Crystal record: HfWTi2C4 (Pmmm)

The starting structure is that of HfZrC2 (P4/mmm), with Zr replaced by Ti and half of the Hf replaced by W in one ordered arrangement.

We optimised the atoms and lattice with plane-wave r2SCAN in our DFT code, keeping the symmetry. For comparison we relaxed it with the hybrid HSE06 (our DFT code) and PBEsol (our DFT code).

Computing times, on virtual CPUs of a shared AMD EPYC server
Method | k-points | One run
r2SCAN (our DFT code) | 12×8×6 | 63 s on 1 CPU
r2SCAN (VASP) | 12×8×6 | not given
PBEsol (our DFT code) | 12×8×6 | 42 s on 1 CPU
r2SCAN+SOC (our DFT code) | 12×8×6 | 72 s on 2 CPUs
HSE06 (our DFT code) | 10×7×5 | 50 s on 4 CPUs
PBEsol+DMFT (w2dynamics) | 12×8×6 | not given
One run is the wall time to compute the 8-atom cell from scratch, at fixed geometry with those k-points, plus any analysis of its bands, orbitals and charges, which differs between methods. DMFT's k-points and times are for primitive cells, which can have fewer atoms, and one run covers its bands and all the iterations of its loop.

The formation energy's elemental references include diamond-cubic C. HSE06 tends to make a metal's bands too wide and its moments too large, so a GGA is often nearer to measurement. The density of states is a broadened average over interpolated bands, and can be 20% or more from the value at the Fermi level itself.

Formation energy (eV/atom): r2SCAN gives −0.817, HSE06 gives −0.765, PBEsol gives −0.737
Volume per atom (Å³): r2SCAN gives 10.73, HSE06 gives 10.60, PBEsol gives 10.52
Bulk modulus (GPa): PBEsol gives 294
Density of states at E_F (states/eV per atom): r2SCAN gives 0.32, HSE06 gives 0.25, PBEsol gives 0.33
Shear modulus (GPa): PBEsol gives 215
Debye temperature from elasticity (K): PBEsol gives 696

It has no band gap in r2SCAN, and the states at the Fermi level are mainly Ti d, C p and W d. It has none in HSE06 either. Dynamical mean-field theory (PBEsol+DMFT in w2dynamics; U = 3.7 eV and J = 0.57 eV on Ti d) describes the paramagnet at 600 K. Such results depend on U and J. The paramagnet is a Fermi liquid. It has a mass enhancement of 1.0 and no large unscreened d moment.

At 0 K, the machine-learned potential PET-OMat-S finds it unstable, with imaginary vibration in a supercell of 32 atoms (down to 43i cm⁻¹).

data_HfWTi2C4
_symmetry_space_group_name_H-M 'Pmmm'
_symmetry_Int_Tables_number 47
_cell_length_a 3.115
_cell_length_b 4.402
_cell_length_c 6.262
_cell_angle_alpha 90
_cell_angle_beta 90
_cell_angle_gamma 90
loop_
_atom_site_label
_atom_site_fract_x
_atom_site_fract_y
_atom_site_fract_z
C1 0 0.5 0
C2 0.5 0 0.24
C3 0 0.5 0.5
Ti1 0.5 0.5 0.2468
Hf1 0 0 0.5
W1 0 0 0